Computed properties of Ga2STe2 (R-3m)

This crystal was derived from Sb2STe2 (R-3m) by replacing Sb by Ga.

Method
The geometry is from r2SCAN+rVV10 (VASP, 450 eV cutoff) under symmetry constraints.

Computing times, on virtual CPUs of a shared AMD EPYC server
Method | k-points | One run
r2SCAN+rVV10 (VASP) | 11×11×11 | 2.8 min on 6 CPUs
r2SCAN (VASP) | 11×11×11 | 9.2 min on 2 CPUs
HSE06 (VASP) | 6×6×6 | 29 min on 16 CPUs
HSE12s (VASP) | 6×6×6 | 29 min on 16 CPUs
One run is the wall time to compute the 5-atom cell from scratch, at fixed geometry with those k-points, plus any analysis of its bands, orbitals and charges, which differs between methods.

A machine-learned potential finds that this structure, once disturbed, distorts and gains at least 103 meV per atom. The formation energy's elemental references include the S8 molecule. The density of states is a broadened average over interpolated bands, and can be 20% or more from the value at the Fermi level itself.

Structure
The crystal is trigonal (R-3m). Its primitive cell in JSON:
{"lattice_angstrom": [[-1.9005, 3.2917, 0.0], [1.9005, 3.2917, 0.0], [-1.9005, -1.0972, -9.7808]], "species": ["S", "Ga", "Ga", "Te", "Te"], "fractional": [[0.0, 0.0, 0.0], [0.3873, 0.2254, 0.8381], [0.6127, 0.7746, 0.1619], [0.2265, 0.5471, 0.3206], [0.7735, 0.4529, 0.6794]]}

Properties
Property | r2SCAN+rVV10
Formation energy (eV/atom) | −0.280
Volume per atom (Å³) | 24.47
Density of states at E_F (states/eV per atom) | 0.35

It has no band gap in r2SCAN+rVV10, and the states at the Fermi level are mainly Te p. Local-orbital vdW-DF2 in the program SIESTA disagrees on the volume per atom, giving 29.39 Å³.